Relaxed structures: Lu2MnSe4

In Lu2MnSe4, one Lu atom in 8 was replaced by Ca, Zr or Hf. All runs used one cell of 28 atoms, in which the atoms and the lattice relaxed.

Lu2MnSe4 (I41/amd), spin-polarized, relaxed in PBEsol:
{"group": "I4_1/amd", "origin": 2, "cell": {"a": 7.964, "c": 11.245}, "sites": [["Lu", "8d", 0, 0, 0.5], ["Mn", "4a", 0, 0.25, 0.875], ["Se", "16h", 0, 0.007, 0.2532]]}

Lu2MnSe4 (I41/amd), spin-polarized, relaxed in PBEsol0:
{"group": "I4_1/amd", "origin": 2, "cell": {"a": 8.022, "c": 11.34}, "sites": [["Lu", "8d", 0, 0, 0.5], ["Mn", "4a", 0, 0.25, 0.875], ["Se", "16h", 0, 0.0095, 0.2547]]}

Lu2MnSe4 (I41/amd), spin-polarized, relaxed in HSE06:
{"group": "I4_1/amd", "origin": 2, "cell": {"a": 8.111, "c": 11.464}, "sites": [["Lu", "8d", 0, 0, 0.5], ["Mn", "4a", 0, 0.25, 0.875], ["Se", "16h", 0, 0.0102, 0.255]]}

Ca substituting for Lu in Lu2MnSe4 (I41/amd), 1 in 8, spin-polarized, relaxed in PBEsol:
{"group": "P2/m", "cell": {"a": 7.966, "b": 7.95, "c": 11.262, "beta": 90.12}, "sites": [["Ca", "1a", 0, 0, 0], ["Lu", "1d", 0.5, 0, 0], ["Lu", "1f", 0, 0.5, 0.5], ["Lu", "1h", 0.5, 0.5, 0.5], ["Lu", "4o", 0.25, 0.2498, 0.7504], ["Mn", "2m", 0.2484, 0, 0.3757], ["Mn", "2n", 0.2523, 0.5, 0.1234], ["Se", "2m", 0.0109, 0, 0.7433], ["Se", "2m", 0.4951, 0, 0.7522], ["Se", "2n", 0.005, 0.5, 0.747], ["Se", "2n", 0.4951, 0.5, 0.745], ["Se", "4o", 0.2506, 0.2573, 0.5024], ["Se", "4o", 0.2591, 0.2506, 0.9945]]}

Zr substituting for Lu in Lu2MnSe4 (I41/amd), 1 in 8, spin-polarized, relaxed in PBEsol:
{"group": "P2/m", "cell": {"a": 7.902, "b": 7.958, "c": 11.198, "beta": 90.48}, "sites": [["Lu", "1b", 0, 0.5, 0], ["Lu", "1e", 0.5, 0.5, 0], ["Lu", "1g", 0.5, 0, 0.5], ["Lu", "4o", 0.2468, 0.2484, 0.7471], ["Mn", "2m", 0.252, 0, 0.1234], ["Mn", "2n", 0.2528, 0.5, 0.3748], ["Se", "2m", 0.001, 0, 0.2586], ["Se", "2m", 0.4914, 0, 0.7464], ["Se", "2n", 0.0049, 0.5, 0.7526], ["Se", "2n", 0.4899, 0.5, 0.7514], ["Se", "4o", 0.2433, 0.2397, 0.4991], ["Se", "4o", 0.2496, 0.2556, 0.9951], ["Zr", "1c", 0, 0, 0.5]]}

Hf substituting for Lu in Lu2MnSe4 (I41/amd), 1 in 8, spin-polarized, relaxed in PBEsol:
{"group": "P2/m", "cell": {"a": 7.899, "b": 7.952, "c": 11.185, "beta": 90.4}, "sites": [["Hf", "1c", 0, 0, 0.5], ["Lu", "1b", 0, 0.5, 0], ["Lu", "1e", 0.5, 0.5, 0], ["Lu", "1g", 0.5, 0, 0.5], ["Lu", "4o", 0.2473, 0.2488, 0.7474], ["Mn", "2m", 0.2515, 0, 0.124], ["Mn", "2n", 0.2516, 0.5, 0.3756], ["Se", "2m", 0.0007, 0, 0.2606], ["Se", "2m", 0.4918, 0, 0.7465], ["Se", "2n", 0.0052, 0.5, 0.7524], ["Se", "2n", 0.4907, 0.5, 0.7508], ["Se", "4o", 0.2411, 0.2377, 0.4989], ["Se", "4o", 0.2495, 0.2554, 0.9953]]}
